Relaxed structures: Na4TiP2O9

Shear strain was applied to Na4TiP2O9 between [010] and [100]. The strain is the decrease of the right angle between them, in hundredths of a radian. Indices refer to the conventional cell of the ordered crystal (Cmme). Only the atoms relaxed in the strained cells.

Na4TiP2O9 (Cmme), +2.25% shear strain between [010] and [100], relaxed in PBEsol:
{"group": "P2/c", "cell": {"a": 8.46, "b": 7.607, "c": 7.018, "beta": 113.21}, "sites": [["Na", "2d", 0.5, 0, 0], ["Na", "2e", 0, 0.493, 0.75], ["Na", "4g", 0.2294, 0.2323, 0.1236], ["O", "2f", 0.5, 0.4093, 0.25], ["O", "4g", 0.0485, 0.2895, 0.5174], ["O", "4g", 0.2887, 0.0491, 0.665], ["O", "4g", 0.3056, 0.3392, 0.8429], ["O", "4g", 0.3323, 0.3169, 0.4891], ["P", "4g", 0.2384, 0.2422, 0.6265], ["Ti", "2b", 0.5, 0.5, 0]]}

Na4TiP2O9 (Cmme), +4.5% shear strain between [010] and [100], relaxed in PBEsol:
{"group": "P2/c", "cell": {"a": 8.388, "b": 7.607, "c": 7.02, "beta": 112.13}, "sites": [["Na", "2d", 0.5, 0, 0], ["Na", "2e", 0, 0.4914, 0.75], ["Na", "4g", 0.2282, 0.2318, 0.1282], ["O", "2f", 0.5, 0.4087, 0.25], ["O", "4g", 0.0497, 0.2898, 0.5173], ["O", "4g", 0.2874, 0.0498, 0.6763], ["O", "4g", 0.2995, 0.3452, 0.8434], ["O", "4g", 0.3396, 0.3116, 0.4974], ["P", "4g", 0.2387, 0.2427, 0.632], ["Ti", "2b", 0.5, 0.5, 0]]}

Na4TiP2O9 (Cmme), +6.75% shear strain between [010] and [100], relaxed in PBEsol:
{"group": "P2/c", "cell": {"a": 8.318, "b": 7.607, "c": 7.022, "beta": 111.04}, "sites": [["Na", "2d", 0.5, 0, 0], ["Na", "2e", 0, 0.4913, 0.75], ["Na", "4g", 0.227, 0.2311, 0.1314], ["O", "2f", 0.5, 0.4082, 0.25], ["O", "4g", 0.0509, 0.2898, 0.5191], ["O", "4g", 0.2863, 0.0503, 0.6848], ["O", "4g", 0.2954, 0.3492, 0.8444], ["O", "4g", 0.3449, 0.3081, 0.5037], ["P", "4g", 0.239, 0.2431, 0.637], ["Ti", "2b", 0.5, 0.5, 0]]}
